Relaxed structures: NbRu3

Films of NbRu3 with (100) faces were cut to different thicknesses. Each has the bulk's composition, and bare surfaces. The in-plane lattice was held at the bulk's, and all atoms relaxed.

The (100) surface of NbRu3 (I4/mmm), 3.8 Å film, relaxed in r2SCAN:
8
Lattice="7.8186 0 0 0 3.859 0 0 0 14.9199" pbc="T T F"
Nb 3.909 1.93 6.348
Ru 1.733 0 6.684
Ru 6.086 0 6.684
Ru 0 1.93 6.972
Ru 3.909 0 7.948
Ru 2.176 1.93 8.235
Ru 5.642 1.93 8.235
Nb 0 0 8.571

The (100) surface of NbRu3 (I4/mmm), 3.8 Å film, relaxed in PBEsol:
8
Lattice="7.7737 0 0 0 3.8397 0 0 0 14.9199" pbc="T T F"
Nb 3.887 1.92 6.35
Ru 1.721 0 6.68
Ru 6.052 0 6.68
Ru 0 1.92 6.961
Ru 3.887 0 7.959
Ru 2.166 1.92 8.24
Ru 5.608 1.92 8.24
Nb 0 0 8.57

The (100) surface of NbRu3 (I4/mmm), 5.8 Å film, relaxed in r2SCAN:
12
Lattice="7.8186 0 0 0 3.859 0 0 0 16.8397" pbc="T T F"
Nb 3.909 1.93 6.544
Ru 1.897 0 6.57
Ru 5.921 0 6.57
Ru 0 1.93 6.563
Nb 0 0 8.42
Ru 3.909 0 8.42
Ru 2.042 1.93 8.42
Ru 5.777 1.93 8.42
Ru 1.897 0 10.27
Ru 5.921 0 10.27
Ru 0 1.93 10.276
Nb 3.909 1.93 10.296

The (100) surface of NbRu3 (I4/mmm), 5.8 Å film, relaxed in PBEsol:
12
Lattice="7.7737 0 0 0 3.8397 0 0 0 16.8397" pbc="T T F"
Nb 3.887 1.92 6.535
Ru 1.9 0 6.583
Ru 5.874 0 6.583
Ru 0 1.92 6.578
Nb 0 0 8.42
Ru 3.887 0 8.42
Ru 2.025 1.92 8.42
Ru 5.749 1.92 8.42
Ru 1.9 0 10.256
Ru 5.874 0 10.256
Ru 0 1.92 10.261
Nb 3.887 1.92 10.305

The (100) surface of NbRu3 (I4/mmm), 7.7 Å film, relaxed in r2SCAN:
16
Lattice="7.8186 0 0 0 3.859 0 0 0 18.7596" pbc="T T F"
Ru 1.817 0 6.564
Ru 6.002 0 6.564
Nb 3.909 1.93 6.574
Ru 0 1.93 6.65
Ru 3.909 0 8.243
Ru 1.962 1.93 8.37
Ru 5.856 1.93 8.37
Nb 0 0 8.503
Nb 3.909 1.93 10.257
Ru 1.947 0 10.39
Ru 5.872 0 10.39
Ru 0 1.93 10.517
Ru 3.909 0 12.109
Nb 0 0 12.185
Ru 2.092 1.93 12.195
Ru 5.726 1.93 12.195

The (100) surface of NbRu3 (I4/mmm), 7.7 Å film, relaxed in PBEsol:
16
Lattice="7.7737 0 0 0 3.8397 0 0 0 18.7596" pbc="T T F"
Ru 1.821 0 6.581
Ru 5.953 0 6.581
Nb 3.887 1.92 6.58
Ru 0 1.92 6.659
Ru 3.887 0 8.264
Ru 1.948 1.92 8.382
Ru 5.826 1.92 8.382
Nb 0 0 8.502
Nb 3.887 1.92 10.257
Ru 1.939 0 10.378
Ru 5.835 0 10.378
Ru 0 1.92 10.495
Ru 3.887 0 12.101
Nb 0 0 12.18
Ru 2.066 1.92 12.179
Ru 5.708 1.92 12.179
